Tetragonal Cs4Ga2H8ClF from first principles

This crystal was derived from Cs2AlF5 (P4/mmm) by replacing 80% of the F by H in an ordered pattern, then replacing Al by Ga, then replacing 50% of the F by Cl in an ordered pattern.

How was it computed?
VASP relaxed the cell in HSE06, with PBE PAW potentials (H, F, Cl, Ga_d, Cs_sv), a 520 eV cutoff, Gaussian smearing of 0.02 eV, 25% exact exchange screened at 0.2 1/Å, and energies, forces and stresses corrected to twice the k-points along each axis by r2SCAN's change. A copy was also relaxed with r2SCAN (VASP).

Computing times, on virtual CPUs of a shared AMD EPYC server
Method | k-points | One run
HSE06 (VASP) | 2×2×2 | 4.9 min on 6 CPUs
r2SCAN (VASP) | 5×5×5 | 4.3 min on 16 CPUs
DD-r2SCANH (VASP) | 3×3×3 | 5.5 min on 16 CPUs
One run is the wall time to compute the 16-atom cell from scratch, at fixed geometry with those k-points, plus any analysis of its bands, orbitals and charges, which differs between methods. One run of DD-r2SCANH (VASP) leaves out the run for its permittivity. Semilocal runs correct the energies, forces and stresses of HSE06 (VASP) for a coarse k-mesh, and a single run's time leaves them out.

The HSE06 k-mesh is coarse, which can put its gap about 0.05 eV off.

Where are the atoms?
The crystal is tetragonal (I4/mmm). Its primitive cell in POSCAR format:
Cs4Ga2H8ClF
1.0
6.4304 0 4.6763
0 6.4304 4.6763
0 -6.4304 4.6763
Cl F H Ga Cs
1 1 8 2 4
Direct
0 0.25 0.25
0 0.75 0.75
0.1895 0.9752 0.7857
0.1895 0.5248 0.3353
0.8105 0.9752 0.1647
0.8105 0.5248 0.7143
0.8105 0.7143 0.5248
0.8105 0.1647 0.9752
0.1895 0.3353 0.5248
0.1895 0.7857 0.9752
0 0.9725 0.9725
0 0.5275 0.5275
0 0.5089 0.9911
0 0.9911 0.5089
0.5177 0.9911 0.9911
0.4823 0.5089 0.5089

What does the calculation predict?
Property | HSE06 | r2SCAN
Band gap (eV) | 1.83 | 1.29
Formation energy (eV/atom) | −0.540 | −0.614
Volume per atom (Å³) | 24.17 | 23.79
Harmonic-mean electron mass (m_e) | n/a | 0.497

In HSE06 the gap is indirect; the valence edge is mainly H s; the conduction edge is mainly Ga s. The hybrid DD-r2SCANH in the program VASP disagrees on the band gap, giving 3.17 eV. vdW-DF3-opt1 typically makes a semiconductor's gap 1.2 eV too narrow. VdW-DF3-opt1 in the program Quantum ESPRESSO disagrees on the band gap, giving 0.74 eV.

What is known of its stability?
At 0 K, the machine-learned potential PET-MAD-S 1.6+D3(BJ) finds almost no stiffness against one strain. Its HSE06 energy of mixing from Cs2GaH4F and Cs2GaH4Cl in the P4/mmm structure is −8 meV/atom.